Relaxed structures: TiAg8

In TiAg8, every Ti atom was replaced by Nb, Hf or Ta. Each began in the structure of TiAg8, and the atoms and the lattice relaxed within its symmetry.

TiAg8 (I4/mmm), spin-polarized, relaxed in PBEsol (our DFT code):
{"group": "I4/mmm", "cell": {"a": 8.675, "c": 3.986}, "sites": [["Ag", "8h", 0.1647, 0.1647, 0.5], ["Ag", "8i", 0, 0.332, 0], ["Ti", "2a", 0, 0, 0]]}

TiAg8 (I4/mmm), spin-polarized, relaxed in r2SCAN-L (VASP):
{"group": "I4/mmm", "cell": {"a": 8.832, "c": 4.095}, "sites": [["Ag", "8h", 0.1658, 0.1658, 0.5], ["Ag", "8i", 0, 0.3325, 0], ["Ti", "2a", 0, 0, 0]]}

TiAg8 (I4/mmm), spin-polarized, relaxed in HSE12 (our DFT code) (doubtful):
{"group": "I4/mmm", "cell": {"a": 8.815, "c": 4.134}, "sites": [["Ag", "8h", 0.1661, 0.1661, 0.5], ["Ag", "8i", 0, 0.3329, 0], ["Ti", "2a", 0, 0, 0]]}

TiAg8 (I4/mmm), spin-polarized, relaxed in LDA (SIESTA):
{"group": "I4/mmm", "cell": {"a": 8.596, "c": 3.925}, "sites": [["Ag", "8h", 0.1646, 0.1646, 0.5], ["Ag", "8i", 0, 0.332, 0], ["Ti", "2a", 0, 0, 0]]}

NbAg8 (I4/mmm), relaxed in r2SCAN (our DFT code):
{"group": "I4/mmm", "cell": {"a": 8.993, "c": 3.879}, "sites": [["Ag", "8h", 0.165, 0.165, 0.5], ["Ag", "8i", 0, 0.3324, 0], ["Nb", "2a", 0, 0, 0]]}

NbAg8 (I4/mmm), relaxed in r2SCAN-L (VASP):
{"group": "I4/mmm", "cell": {"a": 9.066, "c": 3.902}, "sites": [["Ag", "8h", 0.1649, 0.1649, 0.5], ["Ag", "8i", 0, 0.3323, 0], ["Nb", "2a", 0, 0, 0]]}

HfAg8 (I4/mmm), relaxed in r2SCAN-L (VASP):
{"group": "I4/mmm", "cell": {"a": 8.968, "c": 4.048}, "sites": [["Ag", "8h", 0.1665, 0.1665, 0.5], ["Ag", "8i", 0, 0.3327, 0], ["Hf", "2a", 0, 0, 0]]}

HfAg8 (I4/mmm), relaxed in HSE12 (our DFT code):
{"group": "I4/mmm", "cell": {"a": 8.988, "c": 4.04}, "sites": [["Ag", "8h", 0.167, 0.167, 0.5], ["Ag", "8i", 0, 0.3325, 0], ["Hf", "2a", 0, 0, 0]]}

TaAg8 (I4/mmm), relaxed in LDA (SIESTA):
{"group": "I4/mmm", "cell": {"a": 8.763, "c": 3.815}, "sites": [["Ag", "8h", 0.1649, 0.1649, 0.5], ["Ag", "8i", 0, 0.3324, 0], ["Ta", "2a", 0, 0, 0]]}
